Hexagonal Ti3V2Si3 from first principles

The starting structure is Materials Project mp-1217138.

VASP relaxed the atoms and the lattice in PBE, with PBE PAW potentials (Si, Ti_pv, V_pv), a 520 eV cutoff, Gaussian smearing of 0.1 eV and 4×4×5 k-points along the computed cell's own vectors. The spins are collinear and spin–orbit coupling is left out, so no moment has an orbital part. An atom's moment is the part within a sphere round it, so the atoms' moments needn't add up to the cell's.

Computing times, on virtual CPUs of a shared server
Method | k-points | Work | Runs | Total CPU time
PBE (VASP) | 4×4×5 | 1 cell of 16 atoms, relaxed | 4 | 26 min
A total includes any relaxation, mostly from another method's geometry, and further runs for band edges, spin states, other properties or references, whose cells and meshes can differ.

The PBE formation energy is against the pure elements, each relaxed by the same method, and has no fitted corrections. In a test on known compounds, such values lay typically 0.05 eV per atom from measured enthalpies, and over 0.18 in one case of ten. It doesn't show whether the crystal is stable against other compounds.

The crystal is hexagonal, P63/mcm (No. 193), with a = 7.339 Å, c = 4.945 Å. These and the sites are of the conventional cell, and the computed one has 16 atoms.

Element | Site | Position | Spin moment in PBE (μB)
Si | 6g | 0, 0.3990, 1/4 | 0.00
Ti | 6g | 0, 0.2458, 3/4 | 0.00
V | 4d | 1/3, 2/3, 0 | 0.00

Property | Method and value
Net spin moment of the 16-atom cell | PBE gives 0.00 μB
Formation energy | PBE gives −0.752 eV/atom
Volume | PBE gives 14.41 Å³ per atom

In PBE the state given has no atom with a moment of 0.1 μB or more, and no gap or one of under 0.1 eV. Its spins started with sizes of 2.5 μB on V. The crystal was first relaxed from a start with parallel spins, and two other patterns of signs were then tried at that geometry. Both ended with much the same moments as the first. An order that wasn't tried may lie lower. The relaxation kept the symmetry of the atoms and their starting spins. Any distortions of under 0.02 Å were then averaged out.